Hexagonal RbPbAs from first principles

The starting structure is a calculated one, made by putting other elements into a structure from the Materials Project or the Crystallography Open Database and relaxing it with the learned potential PET-OMat.

How was it computed?
HSE06: hybrid DFT (VASP), gave the structure
r2SCAN: meta-GGA DFT (VASP), relaxed for itself

Computing times, on virtual CPUs of a shared Intel Xeon server
Method | k-points | One run
HSE06 (VASP) | 5×5×2 | not given
r2SCAN (VASP) | 7×7×2 | not given
MVS (VASP) | 7×7×2 | not given
rSCAN (GPAW) | 7×7×2 | 2.4 min on 2 CPUs
Hartree-Fock (VASP) | 4×4×1 | not given
G0W0@PBE (ABINIT) | 3×3×1 | not given
evGW0@PBEsol (VASP) | 4×4×1 | not given
RPA@r2SCAN (VASP) | n/a | not given
One run is the wall time to compute the 6-atom cell from scratch, at fixed geometry with those k-points, plus any analysis of its bands, orbitals and charges, which differs between methods. Semilocal runs correct the energies, forces and stresses of HSE06 (VASP) for a coarse k-mesh, and a single run's time leaves them out. The RPA's time for a cell covers about twenty starts of its program, on the primitive cell and several k-meshes, which count as one run.

Spin-orbit coupling is left out of the properties listed below, though the crystal holds Pb. The HSE06 k-mesh is coarse, which can put its gap about 0.05 eV off. A review of the runs doubts the band gap from G0W0@PBE (ABINIT), as the result may have an error that comes from the set-up or the analysis. A review of the runs doubts the band gap from G0W0@PBE (ABINIT), as the step to a band edge, which was taken from another method's bands, may not hold here.

Where are the atoms?
The crystal is hexagonal (P63mc). Its primitive cell in JSON:
{"lattice_angstrom": [[4.3202, 0.0, 0.0], [-2.1601, 3.7414, 0.0], [0.0, 0.0, 13.2621]], "species": ["As", "As", "Rb", "Rb", "Pb", "Pb"], "fractional": [[0.3333, 0.6667, 0.3283], [0.6667, 0.3333, 0.8283], [0.3333, 0.6667, 0.0006], [0.6667, 0.3333, 0.5006], [0.0, 0.0, 0.2277], [0.0, 0.0, 0.7277]]}

What does the calculation predict?
Method | Band gap (eV) | Formation energy (eV/atom) | Volume per atom (Å³) | Harmonic-mean electron mass (m_e)
HSE06 | 0.63 | −0.383 | 35.73 | 0.243
r2SCAN | 0.56 | −0.473 | 35.64 | 0.397

In HSE06 the gap is indirect; the conduction edge is mainly Pb p and As p. The self-consistent evGW0@PBEsol in the program VASP gives a band gap of 0.54 eV. Hartree-Fock typically makes a semiconductor's gap 5.9 eV too wide. Hartree-Fock in the program VASP disagrees on the band gap, giving 4.43 eV. PBEsol in the program VASP disagrees on the harmonic-mean electron mass, giving 0.701 m_e.

What is known of its stability?
At 0 K, PBEsol in the program VASP finds no imaginary vibration at the zone centre. The RPA's numerical error is about 5 meV per atom in a crystal with a clear gap and 15 in one without, or at times three times that, so it doesn't resolve smaller differences. In RPA@r2SCAN (VASP), at the HSE06 geometry, this crystal's formation energy from the elements is −0.395 eV/atom.